Magnetic moments of Cr3Te2O10 (P-1)

The starting structure is that of NiTe2V2O10 (P-1), with Ni replaced by Cr, and V replaced by Cr.

VASP relaxed the atoms and the lattice in PBE+U, with PBE PAW potentials (O, Cr_pv, Te), a 520 eV cutoff, Gaussian smearing of 0.05 eV, U = 3.7 eV on Cr d and 5×4×4 k-points along the computed cell's own vectors. r2SCAN was run once at that geometry, with no U, from the same starting spins. Its potential for Cr has the 3p shell in the core. The spins are collinear and spin–orbit coupling is left out, so no moment has an orbital part. An atom's moment is the part within a sphere round it, so the atoms' moments needn't add up to the cell's. In a test, such moments on V to Ni lay typically 0.2 to 0.4 μB from measured ordered moments. In a test, a search of spin orders like the one below ended with antiparallel spins for three in four known antiferromagnets, and with parallel ones for seven in eight ferromagnets.

Computing times, on virtual CPUs of a shared server
Method | k-points | Work | Runs | Total CPU time
PBE+U (VASP) | 5×4×4 | 1 cell of 15 atoms, relaxed | 7 | 2.5 h
r2SCAN (VASP) | 5×4×4 | 1 cell of 15 atoms, fixed geometry | 1 | 39 min
A total includes any relaxation, mostly from another method's geometry, and further runs for band edges, spin states, other properties or references, whose cells and meshes can differ.

In a metal, r2SCAN tends to overstate moments. The PBE+U formation energy is against the pure elements, each relaxed by the same method but with no U on Cr. It includes the fitted corrections of Wang et al. (2021) that the Materials Project uses: −0.687 eV for each O and −1.999 eV for each Cr. In a test on known compounds, such values lay typically 0.05 eV per atom from measured enthalpies, and over 0.18 in one case of ten. It doesn't show whether the crystal is stable against other compounds.

The crystal is triclinic (P-1). Its 15-atom cell in POSCAR format:
Cr3Te2O10
1.0
4.8381 0.008 0.0612
1.8645 6.1284 0.0082
2.4191 -0.0909 6.0042
O Cr Te
10 3 2
Direct
0.0216 0.5374 0.2965
0.9784 0.4626 0.7035
0.6672 0.3479 0.1323
0.3328 0.6521 0.8677
0.2931 0.176 0.9693
0.7069 0.824 0.0307
0.6003 0.3225 0.5754
0.3997 0.6775 0.4246
0.7381 0.893 0.5815
0.2619 0.107 0.4185
0.6529 0.6108 0.6061
0.3471 0.3892 0.3939
0 0.5 0
0.2611 0.9039 0.2228
0.7389 0.0961 0.7772

Spin moments in μB, in the same order of atoms:
PBE+U: −0.18 −0.18 −0.26 −0.26 −0.05 −0.05 −0.07 −0.07 −0.06 −0.06 2.18 2.18 2.88 −0.01 −0.01
r2SCAN: −0.15 −0.15 −0.24 −0.24 −0.03 −0.03 −0.04 −0.04 −0.02 −0.02 2.06 2.06 2.76 0.01 0.01

Net spin moment of the 15-atom cell: PBE+U gives 6.00 μB, r2SCAN gives 6.00 μB
Formation energy: PBE+U gives −1.764 eV/atom
Volume: PBE+U gives 11.80 Å³ per atom

In PBE+U the state given has parallel spins, and no gap or one of under 0.1 eV. Its spins started with sizes of 4 μB on Cr. The crystal was first relaxed from a start with parallel spins, and two other patterns of signs were then tried at that geometry. The first state is the one given. The nearest other had antiparallel spins that don't cancel, with a net moment of 2.03 μB for this cell, and lay 88 meV per atom of Cr above it. An order that wasn't tried may lie lower. The relaxation kept the symmetry of the atoms and their starting spins. Any distortions of under 0.02 Å were then averaged out.